Relaxed structures: Cr3Si

In Cr3Si, one Cr atom in 24 was replaced by Na, Hf or Ir. All runs used one cell of 32 atoms, in which the atoms and the lattice relaxed.

Na substituting for Cr in Cr3Si (Pm-3n), 1 in 24, spin-polarized, relaxed in r2SCAN (doubtful):
{"group": "I-4m2", "cell": {"a": 9.05, "c": 9.012}, "sites": [["Cr", "2a", 0, 0, 0], ["Cr", "2b", 0, 0, 0.5], ["Cr", "2c", 0, 0.5, 0.25], ["Cr", "4e", 0, 0, 0.251], ["Cr", "4f", 0, 0.5, 0.0087], ["Cr", "16j", 0.1254, 0.2498, 0.1253], ["Cr", "16j", 0.1257, 0.2459, 0.6227], ["Na", "2d", 0, 0.5, 0.75], ["Si", "8i", 0, 0.2455, 0.8764], ["Si", "8i", 0, 0.2489, 0.3735]]}

Na substituting for Cr in Cr3Si (Pm-3n), 1 in 24, spin-polarized, relaxed in PBEsol:
{"group": "I-4m2", "cell": {"a": 8.98, "c": 8.984}, "sites": [["Cr", "2b", 0, 0, 0.5], ["Cr", "2c", 0, 0.5, 0.25], ["Cr", "2d", 0, 0.5, 0.75], ["Cr", "4e", 0, 0, 0.2597], ["Cr", "4f", 0, 0.5, 0.0013], ["Cr", "16j", 0.1254, 0.2497, 0.625], ["Cr", "16j", 0.1259, 0.2533, 0.1275], ["Na", "2a", 0, 0, 0], ["Si", "8i", 0, 0.2505, 0.3767], ["Si", "8i", 0, 0.2532, 0.8738]]}

Na substituting for Cr in Cr3Si (Pm-3n), 1 in 24, spin-polarized, relaxed in r2SCAN+rVV10 (doubtful):
{"group": "I-4m2", "cell": {"a": 9.027, "c": 8.99}, "sites": [["Cr", "2a", 0, 0, 0], ["Cr", "2b", 0, 0, 0.5], ["Cr", "2c", 0, 0.5, 0.25], ["Cr", "4e", 0, 0, 0.251], ["Cr", "4f", 0, 0.5, 0.0085], ["Cr", "16j", 0.1253, 0.2498, 0.1253], ["Cr", "16j", 0.1257, 0.246, 0.6228], ["Na", "2d", 0, 0.5, 0.75], ["Si", "8i", 0, 0.2458, 0.8763], ["Si", "8i", 0, 0.2489, 0.3736]]}

Hf substituting for Cr in Cr3Si (Pm-3n), 1 in 24, relaxed in r2SCAN:
{"group": "I-4m2", "cell": {"a": 9.038, "c": 9.044}, "sites": [["Cr", "2b", 0, 0, 0.5], ["Cr", "2c", 0, 0.5, 0.25], ["Cr", "2d", 0, 0.5, 0.75], ["Cr", "4e", 0, 0, 0.2612], ["Cr", "4f", 0, 0.5, 0.002], ["Cr", "16j", 0.1259, 0.2488, 0.6237], ["Cr", "16j", 0.1265, 0.2529, 0.1262], ["Hf", "2a", 0, 0, 0], ["Si", "8i", 0, 0.2516, 0.3752], ["Si", "8i", 0, 0.258, 0.8712]]}

Hf substituting for Cr in Cr3Si (Pm-3n), 1 in 24, relaxed in PBEsol:
{"group": "I-4m2", "cell": {"a": 9.007, "c": 9.011}, "sites": [["Cr", "2b", 0, 0, 0.5], ["Cr", "2c", 0, 0.5, 0.25], ["Cr", "2d", 0, 0.5, 0.75], ["Cr", "4e", 0, 0, 0.2605], ["Cr", "4f", 0, 0.5, 0.002], ["Cr", "16j", 0.1257, 0.2491, 0.6237], ["Cr", "16j", 0.1264, 0.253, 0.1262], ["Hf", "2a", 0, 0, 0], ["Si", "8i", 0, 0.2512, 0.3751], ["Si", "8i", 0, 0.2577, 0.8711]]}

Hf substituting for Cr in Cr3Si (Pm-3n), 1 in 24, relaxed in r2SCAN+rVV10:
{"group": "I-4m2", "cell": {"a": 9.021, "c": 9.025}, "sites": [["Cr", "2b", 0, 0, 0.5], ["Cr", "2c", 0, 0.5, 0.25], ["Cr", "2d", 0, 0.5, 0.75], ["Cr", "4e", 0, 0, 0.261], ["Cr", "4f", 0, 0.5, 0.002], ["Cr", "16j", 0.1258, 0.2488, 0.6237], ["Cr", "16j", 0.1265, 0.2528, 0.1262], ["Hf", "2a", 0, 0, 0], ["Si", "8i", 0, 0.2516, 0.3751], ["Si", "8i", 0, 0.2579, 0.8712]]}

Ir substituting for Cr in Cr3Si (Pm-3n), 1 in 24, relaxed in r2SCAN:
{"group": "I-4m2", "cell": {"a": 8.969, "c": 9.045}, "sites": [["Cr", "2b", 0, 0, 0.5], ["Cr", "2c", 0, 0.5, 0.25], ["Cr", "2d", 0, 0.5, 0.75], ["Cr", "4e", 0, 0, 0.262], ["Cr", "4f", 0, 0.5, 0], ["Cr", "16j", 0.1249, 0.2496, 0.6249], ["Cr", "16j", 0.1258, 0.2513, 0.1267], ["Ir", "2a", 0, 0, 0], ["Si", "8i", 0, 0.2517, 0.376], ["Si", "8i", 0, 0.2528, 0.8738]]}

Ir substituting for Cr in Cr3Si (Pm-3n), 1 in 24, relaxed in PBEsol:
{"group": "I-4m2", "cell": {"a": 8.938, "c": 9.019}, "sites": [["Cr", "2b", 0, 0, 0.5], ["Cr", "2c", 0, 0.5, 0.25], ["Cr", "2d", 0, 0.5, 0.75], ["Cr", "4e", 0, 0, 0.2623], ["Cr", "4f", 0, 0.5, 0.0001], ["Cr", "16j", 0.125, 0.2497, 0.6248], ["Cr", "16j", 0.1258, 0.2512, 0.1266], ["Ir", "2a", 0, 0, 0], ["Si", "8i", 0, 0.2518, 0.376], ["Si", "8i", 0, 0.2528, 0.8734]]}

Ir substituting for Cr in Cr3Si (Pm-3n), 1 in 24, relaxed in r2SCAN+rVV10:
{"group": "I-4m2", "cell": {"a": 8.951, "c": 9.027}, "sites": [["Cr", "2b", 0, 0, 0.5], ["Cr", "2c", 0, 0.5, 0.25], ["Cr", "2d", 0, 0.5, 0.75], ["Cr", "4e", 0, 0, 0.262], ["Cr", "4f", 0, 0.5, 0], ["Cr", "16j", 0.1249, 0.2496, 0.6249], ["Cr", "16j", 0.1257, 0.2513, 0.1267], ["Ir", "2a", 0, 0, 0], ["Si", "8i", 0, 0.2517, 0.376], ["Si", "8i", 0, 0.2528, 0.8738]]}
